Relaxed structures: GaAl4Sb5

The amount of Te in GaAl4Sb5 was varied, by putting it in place of one Sb atom (next to 4 Al) in cells of 20 and 10 atoms. In each cell the atoms and the lattice relaxed.

GaAl4Sb5 (Imm2), relaxed in vdW-DF-cx (SIESTA):
{"group": "Imm2", "cell": {"a": 4.385, "b": 21.901, "c": 6.188}, "sites": [["Al", "4d", 0, 0.1998, 0.0004], ["Al", "4d", 0, 0.4002, 0], ["Ga", "2a", 0, 0, 0.9998], ["Sb", "2b", 0, 0.5, 0.749], ["Sb", "4d", 0, 0.0998, 0.7498], ["Sb", "4d", 0, 0.2999, 0.7504]]}

Te substituting for Sb (next to 4 Al) in GaAl4Sb5 (Imm2), 10% Te, relaxed in r2SCAN (VASP):
20
Lattice="4.416 -0.005 -6.1422 4.4365 0.0004 6.1564 -2.2124 -10.8922 -3.0829" pbc="T T T"
Sb 2.222 -8.727 -7.682
Al 4.415 -8.749 -6.143
Al 4.416 -4.337 -6.146
Sb 0.001 -10.888 -4.58
Sb 4.422 -6.539 -4.636
Sb 4.42 -2.163 -4.596
Al 2.218 -2.151 -3.08
Al 6.621 -2.168 -3.074
Al 2.289 -6.545 -3.046
Al 6.56 -6.545 -3.05
Sb 2.204 -8.73 -1.521
Sb 2.204 -4.357 -1.53
Sb 6.653 -4.366 -1.525
Sb 6.634 -0.015 -1.498
Al 4.433 -8.79 -0.063
Al 4.427 -4.294 -0.045
Ga 4.43 -0.015 -0.005
Te 4.439 -6.534 1.547
Sb 4.433 -2.174 1.579
Ga 4.424 -0.002 6.135

Te substituting for Sb (next to 4 Al) in GaAl4Sb5 (Imm2), 10% Te, relaxed in PBEsol (VASP):
20
Lattice="4.3964 -0.0033 -6.0877 4.4557 -0.0005 6.1296 -2.2231 -10.9023 -3.0673" pbc="T T T"
Sb 2.199 -8.734 -7.627
Al 4.39 -8.757 -6.089
Al 4.391 -4.336 -6.093
Sb 4.409 -6.543 -4.597
Sb 4.408 -2.158 -4.554
Sb -0.005 -10.895 -4.537
Al 2.274 -6.55 -3.02
Al 6.545 -6.551 -3.015
Al 2.204 -2.152 -3.047
Al 6.606 -2.173 -3.033
Sb 2.203 -8.741 -1.507
Sb 2.201 -4.359 -1.511
Sb 6.652 -4.372 -1.494
Sb 6.635 -0.016 -1.465
Al 4.425 -8.79 -0.037
Al 4.421 -4.305 -0.029
Ga 4.432 -0.018 0.014
Te 4.448 -6.541 1.561
Sb 4.444 -2.177 1.581
Ga 4.44 -0.001 6.107

Te substituting for Sb (next to 4 Al) in GaAl4Sb5 (Imm2), 10% Te, relaxed in vdW-DF-cx (SIESTA):
20
Lattice="4.4333 -0.0022 -6.1205 4.4795 0.002 6.1531 -2.2393 -10.9906 -3.0801" pbc="T T T"
Sb 2.215 -8.79 -7.664
Al 4.422 -8.82 -6.125
Al 4.426 -4.373 -6.127
Sb -0.006 -10.986 -4.574
Sb 4.438 -6.594 -4.626
Sb 4.439 -2.187 -4.578
Al 2.225 -2.178 -3.061
Al 6.653 -2.195 -3.056
Al 2.298 -6.595 -3.035
Al 6.585 -6.595 -3.039
Sb 2.216 -8.794 -1.513
Sb 2.217 -4.394 -1.515
Sb 6.695 -4.404 -1.507
Sb 6.677 -0.013 -1.498
Al 4.455 -8.857 -0.041
Al 4.455 -4.338 -0.03
Ga 4.464 -0.014 0.013
Te 4.475 -6.593 1.57
Sb 4.472 -2.203 1.59
Ga 4.462 0.002 6.129

Te substituting for Sb (next to 4 Al) in GaAl4Sb5 (Imm2), 20% Te, relaxed in r2SCAN (VASP):
10
Lattice="-4.5068 0 0 0 0.0185 -6.0918 2.2534 -10.85 -3.0129" pbc="T T T"
Sb -2.253 -8.666 -7.567
Al 0 -8.76 -6.126
Al 0 -4.253 -6.145
Sb 0 -10.833 -4.466
Te 0 -6.497 -4.549
Sb 0 -2.153 -4.506
Al -2.253 -6.521 -3.021
Al -2.253 -2.127 -3.044
Sb -2.253 -4.335 -1.506
Ga 0 -0.027 -0.024

Te substituting for Sb (next to 4 Al) in GaAl4Sb5 (Imm2), 20% Te, relaxed in PBEsol (VASP):
10
Lattice="-4.4976 0 0 0 0.0211 -6.0721 2.2488 -10.8093 -2.9984" pbc="T T T"
Sb -2.249 -8.64 -7.542
Al 0 -8.726 -6.106
Al 0 -4.235 -6.128
Te 0 -6.471 -4.539
Sb 0 -2.142 -4.486
Sb 0 -10.786 -4.434
Al -2.249 -6.499 -3.008
Al -2.249 -2.11 -3.033
Sb -2.249 -4.313 -1.502
Ga 0 -0.035 -0.021

Te substituting for Sb (next to 4 Al) in GaAl4Sb5 (Imm2), 20% Te, relaxed in vdW-DF-cx (SIESTA):
10
Lattice="-4.6291 0 0 0 -0.0129 -5.9948 2.3145 -10.8549 -3.0209" pbc="T T T"
Sb -2.315 -8.706 -7.477
Al 0 -8.771 -6.107
Al 0 -4.264 -6.087
Te 0 -6.518 -4.492
Sb 0 -10.853 -4.435
Sb 0 -2.179 -4.417
Al -2.315 -6.519 -3.024
Al -2.315 -2.146 -3.022
Sb -2.315 -4.351 -1.465
Ga 0 -0.023 -0.055
